C6H2I2N2O (P212121)

C6H2I2N2O was built from C6H2Br2N2O (P212121) by replacing Br by I.

We optimised the atoms and lattice with plane-wave r2SCAN+D3(BJ) in our DFT code, keeping the symmetry. We then ran the hybrid HSE06+D3(BJ) (VASP) on the result.

Computing times, on virtual CPUs of a shared AMD EPYC server
Method | k-points | One run
r2SCAN+D3(BJ) (our DFT code) | 5×3×1 | 1.9 min on 2 CPUs
r2SCAN+D3(BJ) (VASP) | 5×3×1 | not given
r2SCAN+rVV10 (VASP) | 5×3×1 | not given
TASK (VASP) | 5×3×1 | not given
DD-r2SCANH (VASP) | 3×2×1 | not given
HSE06+D3(BJ) (VASP) | 4×3×1 | not given
One run is the wall time to compute the 52-atom cell from scratch, at fixed geometry with those k-points, plus any analysis of its bands, orbitals and charges, which differs between methods. One run of DD-r2SCANH (VASP) leaves out the run for its permittivity. Semilocal runs correct the energies, forces and stresses of HSE06+D3(BJ) (VASP) for a coarse k-mesh, and a single run's time leaves them out.

Spin-orbit coupling is left out of the properties listed below, though the crystal holds I. The formation energy's elemental references include diamond-cubic C and the I2 molecule. The HSE06+D3(BJ) k-mesh is coarse, which can put its gap about 0.05 eV off.

data_C6H2I2N2O
_symmetry_space_group_name_H-M 'P212121'
_symmetry_Int_Tables_number 19
_cell_length_a 4.4
_cell_length_b 6.96
_cell_length_c 27.314
_cell_angle_alpha 90
_cell_angle_beta 90
_cell_angle_gamma 90
loop_
_atom_site_label
_atom_site_fract_x
_atom_site_fract_y
_atom_site_fract_z
H1 0.3588 0.3624 0.4259
H2 0.155 0.4735 0.3479
C1 0.1701 0.5357 0.1497
C2 0.042 0.4674 0.1045
C3 0.1502 0.0868 0.4239
C4 0.2133 0.2655 0.4055
C5 0.0921 0.3311 0.3601
C6 0.0995 0.7212 0.1678
N1 0.3471 0.4003 0.1677
N2 0.1403 0.2911 0.0966
O1 0.3269 0.2518 0.1353
I1 0.6911 0.4897 0.0089
I2 0.2128 0.1836 0.7332

Property | Method and value
Band gap (eV) | r2SCAN+D3(BJ) gives 1.81, HSE06+D3(BJ) gives 2.51
Formation energy (eV/atom) | r2SCAN+D3(BJ) gives 0.152
Volume per atom (Å³) | r2SCAN+D3(BJ) gives 16.09

In r2SCAN+D3(BJ) the gap is indirect; the valence edge is mainly I p and C p; the conduction edge is mainly N p and C p. The hybrid DD-r2SCANH in the program VASP disagrees on the band gap, giving 3.53 eV. The machine-learned potential SevenNet-l3i5+D3(BJ) has no result, as it relaxes the parent to another structure.

At 0 K, rVV10 in our DFT code finds no imaginary vibration at the zone centre. In r2SCAN+D3(BJ) it is unstable against its elements.